Relaxed structures: Ca4Zn3Sn

In Ca4Zn3Sn, one Zn atom in 12 (8-fold site) was replaced by Ga, In or Au. All runs used one cell of 32 atoms, in which the atoms and the lattice relaxed.

Ca4Zn3Sn (R-3m), relaxed in PBEsol:
{"group": "R-3m", "cell": {"a": 5.166, "c": 25.494}, "sites": [["Ca", "6c", 0, 0, 0.1226], ["Ca", "6c", 0, 0, 0.3732], ["Sn", "3b", 0, 0, 0.5], ["Zn", "3a", 0, 0, 0], ["Zn", "6c", 0, 0, 0.252]]}

Ca4Zn3Sn (R-3m), relaxed in r2SCAN+SOC:
{"group": "R-3m", "cell": {"a": 5.225, "c": 25.825}, "sites": [["Ca", "6c", 0, 0, 0.1228], ["Ca", "6c", 0, 0, 0.3736], ["Sn", "3b", 0, 0, 0.5], ["Zn", "3a", 0, 0, 0], ["Zn", "6c", 0, 0, 0.254]]}

Ca4Zn3Sn (R-3m), relaxed in HSE06:
{"group": "R-3m", "cell": {"a": 5.282, "c": 26.154}, "sites": [["Ca", "6c", 0, 0, 0.1237], ["Ca", "6c", 0, 0, 0.3744], ["Sn", "3b", 0, 0, 0.5], ["Zn", "3a", 0, 0, 0], ["Zn", "6c", 0, 0, 0.2547]]}

Ca4Zn3Sn (R-3m), relaxed in HSE12s:
{"group": "R-3m", "cell": {"a": 5.304, "c": 26.268}, "sites": [["Ca", "6c", 0, 0, 0.124], ["Ca", "6c", 0, 0, 0.3747], ["Sn", "3b", 0, 0, 0.5], ["Zn", "3a", 0, 0, 0], ["Zn", "6c", 0, 0, 0.2548]]}

Ga substituting for Zn (8-fold site) in Ca4Zn3Sn (R-3m), 1 in 12, relaxed in r2SCAN:
{"group": "R-3m", "cell": {"a": 10.452, "c": 25.79}, "sites": [["Ca", "6c", 0, 0, 0.1223], ["Ca", "6c", 0, 0, 0.3733], ["Ca", "18h", 0.0002, 0.5001, 0.8772], ["Ca", "18h", 0.001, 0.5005, 0.6266], ["Ga", "3a", 0, 0, 0], ["Sn", "3b", 0, 0, 0.5], ["Sn", "9d", 0, 0.5, 0.5], ["Zn", "6c", 0, 0, 0.2535], ["Zn", "9e", 0, 0.5, 0], ["Zn", "18h", 0.0021, 0.501, 0.2537]]}

Ga substituting for Zn (8-fold site) in Ca4Zn3Sn (R-3m), 1 in 12, relaxed in PBEsol:
{"group": "R-3m", "cell": {"a": 10.336, "c": 25.462}, "sites": [["Ca", "6c", 0, 0, 0.1223], ["Ca", "6c", 0, 0, 0.373], ["Ca", "18h", 0, 0.5, 0.8774], ["Ca", "18h", 0.0009, 0.5004, 0.6269], ["Ga", "3a", 0, 0, 0], ["Sn", "3b", 0, 0, 0.5], ["Sn", "9d", 0, 0.5, 0.5], ["Zn", "6c", 0, 0, 0.2517], ["Zn", "9e", 0, 0.5, 0], ["Zn", "18h", 0.0012, 0.5006, 0.2521]]}

Ga substituting for Zn (8-fold site) in Ca4Zn3Sn (R-3m), 1 in 12, relaxed in r2SCAN+SOC:
{"group": "R-3m", "cell": {"a": 10.452, "c": 25.783}, "sites": [["Ca", "6c", 0, 0, 0.1224], ["Ca", "6c", 0, 0, 0.3733], ["Ca", "18h", 0.0002, 0.5001, 0.8772], ["Ca", "18h", 0.0011, 0.5006, 0.6266], ["Ga", "3a", 0, 0, 0], ["Sn", "3b", 0, 0, 0.5], ["Sn", "9d", 0, 0.5, 0.5], ["Zn", "6c", 0, 0, 0.2537], ["Zn", "9e", 0, 0.5, 0], ["Zn", "18h", 0.0023, 0.5011, 0.2537]]}

Ga substituting for Zn (8-fold site) in Ca4Zn3Sn (R-3m), 1 in 12, relaxed in HSE06:
{"group": "R-3m", "cell": {"a": 10.561, "c": 26.082}, "sites": [["Ca", "6c", 0, 0, 0.1228], ["Ca", "6c", 0, 0, 0.3741], ["Ca", "18h", 0.0002, 0.5001, 0.8763], ["Ca", "18h", 0.0022, 0.5011, 0.6259], ["Ga", "3a", 0, 0, 0], ["Sn", "3b", 0, 0, 0.5], ["Sn", "9d", 0, 0.5, 0.5], ["Zn", "6c", 0, 0, 0.254], ["Zn", "9e", 0, 0.5, 0], ["Zn", "18h", 0.0026, 0.5013, 0.2544]]}

In substituting for Zn (8-fold site) in Ca4Zn3Sn (R-3m), 1 in 12, relaxed in r2SCAN:
{"group": "R-3m", "cell": {"a": 10.491, "c": 25.898}, "sites": [["Ca", "6c", 0, 0, 0.1252], ["Ca", "6c", 0, 0, 0.3741], ["Ca", "18h", 0.0018, 0.5009, 0.123], ["Ca", "18h", 0.0061, 0.5031, 0.3743], ["In", "3a", 0, 0, 0], ["Sn", "3b", 0, 0, 0.5], ["Sn", "9d", 0, 0.5, 0.5], ["Zn", "6c", 0, 0, 0.2537], ["Zn", "9e", 0, 0.5, 0], ["Zn", "18h", 0.0016, 0.5008, 0.7449]]}

In substituting for Zn (8-fold site) in Ca4Zn3Sn (R-3m), 1 in 12, relaxed in PBEsol:
{"group": "R-3m", "cell": {"a": 10.374, "c": 25.565}, "sites": [["Ca", "6c", 0, 0, 0.1251], ["Ca", "6c", 0, 0, 0.3738], ["Ca", "18h", 0.0017, 0.5009, 0.1228], ["Ca", "18h", 0.0061, 0.5031, 0.3739], ["In", "3a", 0, 0, 0], ["Sn", "3b", 0, 0, 0.5], ["Sn", "9d", 0, 0.5, 0.5], ["Zn", "6c", 0, 0, 0.252], ["Zn", "9e", 0, 0.5, 0], ["Zn", "18h", 0.0024, 0.5012, 0.7467]]}

In substituting for Zn (8-fold site) in Ca4Zn3Sn (R-3m), 1 in 12, relaxed in r2SCAN+SOC:
{"group": "R-3m", "cell": {"a": 10.49, "c": 25.891}, "sites": [["Ca", "6c", 0, 0, 0.1252], ["Ca", "6c", 0, 0, 0.3741], ["Ca", "18h", 0.0017, 0.5009, 0.123], ["Ca", "18h", 0.0061, 0.503, 0.3743], ["In", "3a", 0, 0, 0], ["Sn", "3b", 0, 0, 0.5], ["Sn", "9d", 0, 0.5, 0.5], ["Zn", "6c", 0, 0, 0.2537], ["Zn", "9e", 0, 0.5, 0], ["Zn", "18h", 0.0015, 0.5007, 0.7449]]}

In substituting for Zn (8-fold site) in Ca4Zn3Sn (R-3m), 1 in 12, relaxed in HSE06:
{"group": "R-3m", "cell": {"a": 10.598, "c": 26.187}, "sites": [["Ca", "6c", 0, 0, 0.1254], ["Ca", "6c", 0, 0, 0.3747], ["Ca", "18h", 0.0016, 0.5008, 0.1239], ["Ca", "18h", 0.0047, 0.5023, 0.375], ["In", "3a", 0, 0, 0], ["Sn", "3b", 0, 0, 0.5], ["Sn", "9d", 0, 0.5, 0.5], ["Zn", "6c", 0, 0, 0.2542], ["Zn", "9e", 0, 0.5, 0], ["Zn", "18h", 0.0008, 0.5004, 0.7443]]}

Au substituting for Zn (8-fold site) in Ca4Zn3Sn (R-3m), 1 in 12, relaxed in r2SCAN:
{"group": "R-3m", "cell": {"a": 10.435, "c": 25.787}, "sites": [["Au", "3a", 0, 0, 0], ["Ca", "6c", 0, 0, 0.1217], ["Ca", "6c", 0, 0, 0.373], ["Ca", "18h", 0.002, 0.501, 0.8774], ["Ca", "18h", 0.0031, 0.5016, 0.6269], ["Sn", "3b", 0, 0, 0.5], ["Sn", "9d", 0, 0.5, 0.5], ["Zn", "6c", 0, 0, 0.2545], ["Zn", "9e", 0, 0.5, 0], ["Zn", "18h", 0.0052, 0.5026, 0.2523]]}

Au substituting for Zn (8-fold site) in Ca4Zn3Sn (R-3m), 1 in 12, relaxed in PBEsol:
{"group": "R-3m", "cell": {"a": 10.319, "c": 25.47}, "sites": [["Au", "3a", 0, 0, 0], ["Ca", "6c", 0, 0, 0.1216], ["Ca", "6c", 0, 0, 0.3727], ["Ca", "18h", 0.0016, 0.5008, 0.8776], ["Ca", "18h", 0.003, 0.5015, 0.6272], ["Sn", "3b", 0, 0, 0.5], ["Sn", "9d", 0, 0.5, 0.5], ["Zn", "6c", 0, 0, 0.2524], ["Zn", "9e", 0, 0.5, 0], ["Zn", "18h", 0.0047, 0.5023, 0.2507]]}

Au substituting for Zn (8-fold site) in Ca4Zn3Sn (R-3m), 1 in 12, relaxed in r2SCAN+SOC:
{"group": "R-3m", "cell": {"a": 10.432, "c": 25.771}, "sites": [["Au", "3a", 0, 0, 0], ["Ca", "6c", 0, 0, 0.1214], ["Ca", "6c", 0, 0, 0.373], ["Ca", "18h", 0.002, 0.501, 0.8774], ["Ca", "18h", 0.004, 0.502, 0.627], ["Sn", "3b", 0, 0, 0.5], ["Sn", "9d", 0, 0.5, 0.5], ["Zn", "6c", 0, 0, 0.2544], ["Zn", "9e", 0, 0.5, 0], ["Zn", "18h", 0.0056, 0.5028, 0.2522]]}

Au substituting for Zn (8-fold site) in Ca4Zn3Sn (R-3m), 1 in 12, relaxed in HSE06:
{"group": "R-3m", "cell": {"a": 10.544, "c": 26.123}, "sites": [["Au", "3a", 0, 0, 0], ["Ca", "6c", 0, 0, 0.1228], ["Ca", "6c", 0, 0, 0.3739], ["Ca", "18h", 0.0022, 0.5011, 0.8766], ["Ca", "18h", 0.0035, 0.5017, 0.6261], ["Sn", "3b", 0, 0, 0.5], ["Sn", "9d", 0, 0.5, 0.5], ["Zn", "6c", 0, 0, 0.2555], ["Zn", "9e", 0, 0.5, 0], ["Zn", "18h", 0.0052, 0.5026, 0.2528]]}

Au substituting for Zn (8-fold site) in Ca4Zn3Sn (R-3m), 1 in 12, relaxed in HSE12s:
{"group": "R-3m", "cell": {"a": 10.586, "c": 26.235}, "sites": [["Au", "3a", 0, 0, 0], ["Ca", "6c", 0, 0, 0.1229], ["Ca", "6c", 0, 0, 0.374], ["Ca", "18h", 0.0023, 0.5011, 0.8763], ["Ca", "18h", 0.004, 0.502, 0.6259], ["Sn", "3b", 0, 0, 0.5], ["Sn", "9d", 0, 0.5, 0.5], ["Zn", "6c", 0, 0, 0.2555], ["Zn", "9e", 0, 0.5, 0], ["Zn", "18h", 0.0053, 0.5027, 0.2529]]}
